Relaxed structures: La3Te2S

Hydrostatic pressure was applied to La3Te2S. The atoms and the lattice relaxed at each pressure.

La3Te2S (P-3m1), relaxed in LDA (Quantum ESPRESSO):
{"group": "P-3m1", "cell": {"a": 4.299, "c": 10.905}, "sites": [["La", "1a", 0, 0, 0], ["La", "2d", "1/3", "2/3", 0.3612], ["S", "1b", 0, 0, 0.5], ["Te", "2d", "1/3", "2/3", 0.8207]]}

La3Te2S (P-3m1), relaxed in SCAN+rVV10 (VASP):
{"group": "P-3m1", "cell": {"a": 4.376, "c": 11.113}, "sites": [["La", "1a", 0, 0, 0], ["La", "2d", "1/3", "2/3", 0.3624], ["S", "1b", 0, 0, 0.5], ["Te", "2d", "1/3", "2/3", 0.8208]]}

La3Te2S (P-3m1), relaxed in r2SCAN+SOC (our DFT code):
{"group": "P-3m1", "cell": {"a": 4.4, "c": 11.149}, "sites": [["La", "1a", 0, 0, 0], ["La", "2d", "1/3", "2/3", 0.362], ["S", "1b", 0, 0, 0.5], ["Te", "2d", "1/3", "2/3", 0.8209]]}

La3Te2S (P-3m1), at 2 GPa, relaxed in r2SCAN (our DFT code):
{"group": "P-3m1", "cell": {"a": 4.359, "c": 11.031}, "sites": [["La", "1a", 0, 0, 0], ["La", "2d", "1/3", "2/3", 0.3615], ["S", "1b", 0, 0, 0.5], ["Te", "2d", "1/3", "2/3", 0.821]]}

La3Te2S (P-3m1), at 2 GPa, relaxed in PBEsol (our DFT code):
{"group": "P-3m1", "cell": {"a": 4.282, "c": 10.919}, "sites": [["La", "1a", 0, 0, 0], ["La", "2d", "1/3", "2/3", 0.3613], ["S", "1b", 0, 0, 0.5], ["Te", "2d", "1/3", "2/3", 0.8206]]}

La3Te2S (P-3m1), at 2 GPa, relaxed in LDA (Quantum ESPRESSO):
{"group": "P-3m1", "cell": {"a": 4.259, "c": 10.827}, "sites": [["La", "1a", 0, 0, 0], ["La", "2d", "1/3", "2/3", 0.3609], ["S", "1b", 0, 0, 0.5], ["Te", "2d", "1/3", "2/3", 0.8207]]}

La3Te2S (P-3m1), at 2 GPa, relaxed in SCAN+rVV10 (VASP):
{"group": "P-3m1", "cell": {"a": 4.334, "c": 11.008}, "sites": [["La", "1a", 0, 0, 0], ["La", "2d", "1/3", "2/3", 0.3619], ["S", "1b", 0, 0, 0.5], ["Te", "2d", "1/3", "2/3", 0.8208]]}

La3Te2S (P-3m1), at 2 GPa, relaxed in r2SCAN+SOC (our DFT code):
{"group": "P-3m1", "cell": {"a": 4.356, "c": 11.05}, "sites": [["La", "1a", 0, 0, 0], ["La", "2d", "1/3", "2/3", 0.3616], ["S", "1b", 0, 0, 0.5], ["Te", "2d", "1/3", "2/3", 0.8209]]}

La3Te2S (P-3m1), at 2 GPa, relaxed in HSE06 (our DFT code):
{"group": "P-3m1", "cell": {"a": 4.318, "c": 11.061}, "sites": [["La", "1a", 0, 0, 0], ["La", "2d", "1/3", "2/3", 0.3621], ["S", "1b", 0, 0, 0.5], ["Te", "2d", "1/3", "2/3", 0.8205]]}

La3Te2S (P-3m1), at 2 GPa, relaxed in HISS (our DFT code):
{"group": "P-3m1", "cell": {"a": 4.327, "c": 11.059}, "sites": [["La", "1a", 0, 0, 0], ["La", "2d", "1/3", "2/3", 0.3619], ["S", "1b", 0, 0, 0.5], ["Te", "2d", "1/3", "2/3", 0.8206]]}

La3Te2S (P-3m1), at 4 GPa, relaxed in r2SCAN (our DFT code):
{"group": "P-3m1", "cell": {"a": 4.32, "c": 10.946}, "sites": [["La", "1a", 0, 0, 0], ["La", "2d", "1/3", "2/3", 0.3613], ["S", "1b", 0, 0, 0.5], ["Te", "2d", "1/3", "2/3", 0.8209]]}

La3Te2S (P-3m1), at 4 GPa, relaxed in PBEsol (our DFT code):
{"group": "P-3m1", "cell": {"a": 4.244, "c": 10.848}, "sites": [["La", "1a", 0, 0, 0], ["La", "2d", "1/3", "2/3", 0.361], ["S", "1b", 0, 0, 0.5], ["Te", "2d", "1/3", "2/3", 0.8206]]}

La3Te2S (P-3m1), at 4 GPa, relaxed in LDA (Quantum ESPRESSO):
{"group": "P-3m1", "cell": {"a": 4.223, "c": 10.762}, "sites": [["La", "1a", 0, 0, 0], ["La", "2d", "1/3", "2/3", 0.3607], ["S", "1b", 0, 0, 0.5], ["Te", "2d", "1/3", "2/3", 0.8207]]}

La3Te2S (P-3m1), at 4 GPa, relaxed in SCAN+rVV10 (VASP):
{"group": "P-3m1", "cell": {"a": 4.297, "c": 10.914}, "sites": [["La", "1a", 0, 0, 0], ["La", "2d", "1/3", "2/3", 0.3615], ["S", "1b", 0, 0, 0.5], ["Te", "2d", "1/3", "2/3", 0.8208]]}

La3Te2S (P-3m1), at 4 GPa, relaxed in r2SCAN+SOC (our DFT code):
{"group": "P-3m1", "cell": {"a": 4.316, "c": 10.966}, "sites": [["La", "1a", 0, 0, 0], ["La", "2d", "1/3", "2/3", 0.3613], ["S", "1b", 0, 0, 0.5], ["Te", "2d", "1/3", "2/3", 0.8209]]}

La3Te2S (P-3m1), at 4 GPa, relaxed in HSE06 (our DFT code):
{"group": "P-3m1", "cell": {"a": 4.279, "c": 10.983}, "sites": [["La", "1a", 0, 0, 0], ["La", "2d", "1/3", "2/3", 0.3618], ["S", "1b", 0, 0, 0.5], ["Te", "2d", "1/3", "2/3", 0.8205]]}

La3Te2S (P-3m1), at 4 GPa, relaxed in HISS (our DFT code):
{"group": "P-3m1", "cell": {"a": 4.289, "c": 10.981}, "sites": [["La", "1a", 0, 0, 0], ["La", "2d", "1/3", "2/3", 0.3616], ["S", "1b", 0, 0, 0.5], ["Te", "2d", "1/3", "2/3", 0.8206]]}

La3Te2S (P-3m1), at 6 GPa, relaxed in r2SCAN (our DFT code):
{"group": "P-3m1", "cell": {"a": 4.284, "c": 10.872}, "sites": [["La", "1a", 0, 0, 0], ["La", "2d", "1/3", "2/3", 0.361], ["S", "1b", 0, 0, 0.5], ["Te", "2d", "1/3", "2/3", 0.8209]]}

La3Te2S (P-3m1), at 6 GPa, relaxed in PBEsol (our DFT code):
{"group": "P-3m1", "cell": {"a": 4.208, "c": 10.793}, "sites": [["La", "1a", 0, 0, 0], ["La", "2d", "1/3", "2/3", 0.3609], ["S", "1b", 0, 0, 0.5], ["Te", "2d", "1/3", "2/3", 0.8206]]}

La3Te2S (P-3m1), at 6 GPa, relaxed in LDA (Quantum ESPRESSO):
{"group": "P-3m1", "cell": {"a": 4.19, "c": 10.709}, "sites": [["La", "1a", 0, 0, 0], ["La", "2d", "1/3", "2/3", 0.3606], ["S", "1b", 0, 0, 0.5], ["Te", "2d", "1/3", "2/3", 0.8207]]}

La3Te2S (P-3m1), at 6 GPa, relaxed in SCAN+rVV10 (VASP):
{"group": "P-3m1", "cell": {"a": 4.264, "c": 10.836}, "sites": [["La", "1a", 0, 0, 0], ["La", "2d", "1/3", "2/3", 0.3614], ["S", "1b", 0, 0, 0.5], ["Te", "2d", "1/3", "2/3", 0.8208]]}

La3Te2S (P-3m1), at 6 GPa, relaxed in r2SCAN+SOC (our DFT code):
{"group": "P-3m1", "cell": {"a": 4.28, "c": 10.894}, "sites": [["La", "1a", 0, 0, 0], ["La", "2d", "1/3", "2/3", 0.3611], ["S", "1b", 0, 0, 0.5], ["Te", "2d", "1/3", "2/3", 0.8208]]}

La3Te2S (P-3m1), at 6 GPa, relaxed in HSE06 (our DFT code):
{"group": "P-3m1", "cell": {"a": 4.243, "c": 10.916}, "sites": [["La", "1a", 0, 0, 0], ["La", "2d", "1/3", "2/3", 0.3616], ["S", "1b", 0, 0, 0.5], ["Te", "2d", "1/3", "2/3", 0.8205]]}

La3Te2S (P-3m1), at 6 GPa, relaxed in HISS (our DFT code):
{"group": "P-3m1", "cell": {"a": 4.255, "c": 10.912}, "sites": [["La", "1a", 0, 0, 0], ["La", "2d", "1/3", "2/3", 0.3614], ["S", "1b", 0, 0, 0.5], ["Te", "2d", "1/3", "2/3", 0.8206]]}
